Relaxed structures: LaYO3

The amount of F in LaYO3 was varied, by putting it in place of one O atom (next to 4 Y) in cells of 40 and 10 atoms. In each cell the atoms and the lattice relaxed.

F substituting for O (next to 4 Y) in LaYO3 (P-3m1), 4.17% F, relaxed in PBEsol:
{"group": "P3m1", "cell": {"a": 7.571, "c": 11.827}, "sites": [["F", "1a", 0, 0, 0.4285], ["La", "1a", 0, 0, 0.1375], ["La", "1b", "1/3", "2/3", 0.8602], ["La", "3d", 0.0007, 0.5004, 0.1335], ["La", "3d", 0.3333, 0.1667, 0.8675], ["O", "1a", 0, 0, 0.9282], ["O", "1b", "1/3", "2/3", 0.0751], ["O", "1b", "1/3", "2/3", 0.575], ["O", "1c", "2/3", "1/3", 0.2706], ["O", "1c", "2/3", "1/3", 0.7291], ["O", "3d", 0.0042, 0.5021, 0.9255], ["O", "3d", 0.0054, 0.5027, 0.426], ["O", "3d", 0.1599, 0.3198, 0.2672], ["O", "3d", 0.1617, 0.3235, 0.7383], ["O", "3d", 0.3223, 0.1612, 0.5668], ["O", "3d", 0.3345, 0.1673, 0.076], ["Y", "1a", 0, 0, 0.6286], ["Y", "1b", "1/3", "2/3", 0.3847], ["Y", "3d", 0.3485, 0.1742, 0.3785], ["Y", "3d", 0.5038, 0.0076, 0.6148]]}

F substituting for O (next to 4 Y) in LaYO3 (P-3m1), 16.7% F, spin-polarized, relaxed in PBEsol:
10
Lattice="1.8749 0 3.2474 -3.7498 0 0 0 -12.1234 0" pbc="T T T"
O 0 -8.85 0
O 0 -3.403 0
La -1.875 -10.533 1.082
O -1.875 -6.8 1.082
Y -1.875 -4.489 1.082
O -1.875 -0.827 1.082
O 0 -11.218 2.165
Y 0 -7.586 2.165
F 0 -5.267 2.165
La 0 -1.642 2.165
